Relaxed structures: PtCuAl4

One point defect at a time was put into PtCuAl4: Al vacancy; Cu-on-Al antisite; Cu vacancy. The perfect cell has 24 atoms. Its lattice was held, and the atoms relaxed.

PtCuAl4 (I422), relaxed in PBEsol (GPAW):
{"group": "I422", "cell": {"a": 6.086, "c": 4.967}, "sites": [["Al", "8j", 0.1566, 0.3434, 0.25], ["Cu", "2a", 0, 0, 0], ["Pt", "2b", 0, 0, 0.5]]}

A neutral Al vacancy in PtCuAl4 (I422), 24-atom cell, relaxed in PBEsol (GPAW):
23
Lattice="6.0861 0 -4.9669 0 6.0861 -4.9669 6.0861 0 4.9669" pbc="T T T"
Pt 6.033 6.012 -7.434
Al 7.046 3.96 -6.165
Al 3.955 5.169 -6.2
Pt 3.074 3.049 -4.975
Cu 6.084 6.074 -4.958
Cu 12.139 6.05 -4.95
Al 4.019 0.948 -3.734
Al 11.299 3.916 -3.725
Al 5.13 3.999 -3.725
Al 2.041 5.143 -3.721
Al 8.181 5.11 -3.717
Cu 3.055 3.045 -2.492
Cu 9.165 3.076 -2.501
Pt 6.08 6.055 -2.475
Al 8.076 1.048 -1.366
Al 5.169 2.083 -1.286
Al 11.227 2.068 -1.25
Al 3.961 5.174 -1.25
Al 7.061 3.988 -1.233
Al 1.995 1.053 -1.117
Pt 3.117 3.096 -0.016
Al 3.986 1.002 1.238
Al 7.131 1.998 1.242

A neutral Cu-on-Al antisite in PtCuAl4 (I422), 24-atom cell, relaxed in PBEsol (GPAW):
24
Lattice="6.0861 0 -4.9669 0 6.0861 -4.9669 6.0861 0 4.9669" pbc="T T T"
Pt 6.034 6.025 -7.436
Al 7.042 3.971 -6.172
Al 3.954 5.164 -6.186
Pt 3.066 3.053 -4.972
Cu 6.084 6.085 -4.96
Cu 12.15 6.068 -4.953
Al 4.005 0.956 -3.731
Cu 7.046 2.083 -3.725
Al 5.195 3.934 -3.725
Al 11.264 3.951 -3.725
Al 2.063 5.147 -3.722
Al 8.173 5.124 -3.719
Cu 3.044 3.045 -2.49
Cu 9.147 3.065 -2.497
Pt 6.076 6.063 -2.479
Al 8.107 1.024 -1.343
Al 5.158 2.087 -1.278
Al 7.063 3.991 -1.256
Al 3.965 5.175 -1.264
Al 11.224 2.067 -1.227
Al 2.019 1.022 -1.141
Pt 3.104 3.095 -0.014
Al 3.982 0.98 1.239
Al 7.1 2.029 1.242

A neutral Cu vacancy in PtCuAl4 (I422), 24-atom cell, relaxed in PBEsol (GPAW):
{"group": "I422", "cell": {"a": 8.607, "c": 9.934}, "sites": [["Al", "16k", 0.0909, 0.2487, 0.3747], ["Al", "16k", 0.093, 0.2481, 0.8744], ["Cu", "2b", 0, 0, 0.5], ["Cu", "4d", 0, 0.5, 0.25], ["Pt", "4c", 0, 0.5, 0], ["Pt", "4e", 0, 0, 0.2408]]}
